Monoclinic LaYTa2O8 from first principles

This crystal was modelled from ScTaO4 (C2/m; itself made from AlTaO4 by substitution) by replacing Sc by La, then replacing 50% of the La by Y in an ordered pattern.

How was it computed?
We optimised the atoms and lattice with plane-wave PBEsol in VASP, keeping the symmetry. For comparison we relaxed it with the machine-learned potential SevenNet-0.

Computing times, on virtual CPUs of a shared server
Method | k-points | One run
PBEsol (VASP) | 6×6×3 | 2.9 min on 4 CPUs
SevenNet-0 | n/a | under 1 s on 1 CPU
One run is the wall time to compute the 12-atom cell from scratch, at fixed geometry with those k-points, plus any analysis of its bands, orbitals and charges, which differs between methods.

Where are the atoms?
The crystal is monoclinic (Cm). Its primitive cell in extended XYZ format, in Å:
12
Lattice="6.8475 -1.9906 0.1903 6.8475 1.9906 0.1903 -2.0249 0 6.875" pbc="T T T"
O 8 0 1.488
O 3.53 0 5.802
O -1.074 0 6.015
O 12.746 0 1.24
O 10.955 0 4.102
O 1.019 0 3.223
O 8.676 0 6.129
O 2.895 0 0.93
Y 1.092 0 5.417
La 10.535 0 1.902
Ta 0.903 0 1.361
Ta 10.743 0 5.923

La has 6 O at 2.24 to 2.65 Å; Y has 6 O at 2.19 to 2.47 Å; Ta has 6 O at 1.83 to 2.22 Å.

What does the calculation predict?
Method | Band gap (eV) | Formation energy (eV/atom) | Volume per atom (Å³) | Harmonic-mean electron mass (m_e)
PBEsol | 3.64 | −3.242 | 15.75 | 1.299
SevenNet-0 | n/a | −3.210 | 16.27 | n/a

In PBEsol the gap is indirect; the valence edge is mainly O p; the conduction edge is mainly Ta d.

What is known of its stability?
At 0 K, SevenNet-0 finds a vibration that is very soft or unstable. Its PBEsol energy of mixing from LaTaO4 and YTaO4 in the C2/m structure is +11 meV/atom.